Relaxed structures: Al2PAs

In Al2PAs, one Al atom in 18 (next to 3 As and 1 P) was replaced by Zn, Ge or Hg. All runs used one cell of 36 atoms, in which the atoms and the lattice relaxed.

Zn substituting for Al (next to 3 As and 1 P) in Al2PAs (P3m1), 1 in 18, relaxed in PBE (GPAW):
{"group": "R3m", "cell": {"a": 11.858, "c": 19.666}, "sites": [["Al", "3a", 0, 0, 0.1142], ["Al", "3a", 0, 0, 0.4474], ["Al", "9b", 0.2204, 0.1102, 0.9423], ["Al", "9b", 0.222, 0.4439, 0.2751], ["Al", "9b", 0.222, 0.4439, 0.9412], ["Al", "18c", 0.0023, 0.3347, 0.4475], ["As", "9b", 0.2201, 0.1101, 0.7341], ["As", "9b", 0.2218, 0.4436, 0.7356], ["As", "9b", 0.2221, 0.4441, 0.0681], ["P", "3a", 0, 0, 0.236], ["P", "3a", 0, 0, 0.569], ["P", "3a", 0, 0, 0.9042], ["P", "18c", 0.0008, 0.3337, 0.5691], ["Zn", "3a", 0, 0, 0.7845]]}

Ge substituting for Al (next to 3 As and 1 P) in Al2PAs (P3m1), 1 in 18, relaxed in PBE (GPAW):
{"group": "R3m", "cell": {"a": 11.929, "c": 19.544}, "sites": [["Al", "3a", 0, 0, 0.4464], ["Al", "3a", 0, 0, 0.781], ["Al", "9b", 0.2217, 0.4435, 0.6077], ["Al", "9b", 0.2218, 0.1109, 0.6086], ["Al", "9b", 0.222, 0.4439, 0.9412], ["Al", "18c", 0.0007, 0.3324, 0.4474], ["As", "9b", 0.2189, 0.4378, 0.7349], ["As", "9b", 0.2219, 0.1109, 0.7358], ["As", "9b", 0.2222, 0.4444, 0.0685], ["Ge", "3a", 0, 0, 0.1121], ["P", "3a", 0, 0, 0.2382], ["P", "3a", 0, 0, 0.5693], ["P", "3a", 0, 0, 0.9039], ["P", "18c", 0.0004, 0.3334, 0.2364]]}

Hg substituting for Al (next to 3 As and 1 P) in Al2PAs (P3m1), 1 in 18, relaxed in PBE (GPAW):
{"group": "R3m", "cell": {"a": 11.903, "c": 19.76}, "sites": [["Al", "3a", 0, 0, 0.114], ["Al", "3a", 0, 0, 0.4471], ["Al", "9b", 0.2213, 0.4425, 0.2727], ["Al", "9b", 0.2219, 0.4439, 0.6108], ["Al", "9b", 0.2221, 0.4441, 0.9413], ["Al", "18c", 0.001, 0.3339, 0.4475], ["As", "9b", 0.2168, 0.4336, 0.3974], ["As", "9b", 0.2215, 0.4429, 0.7367], ["As", "9b", 0.2221, 0.4441, 0.0682], ["Hg", "3a", 0, 0, 0.7861], ["P", "3a", 0, 0, 0.2359], ["P", "3a", 0, 0, 0.5688], ["P", "3a", 0, 0, 0.9128], ["P", "18c", 0.0015, 0.3348, 0.5688]]}
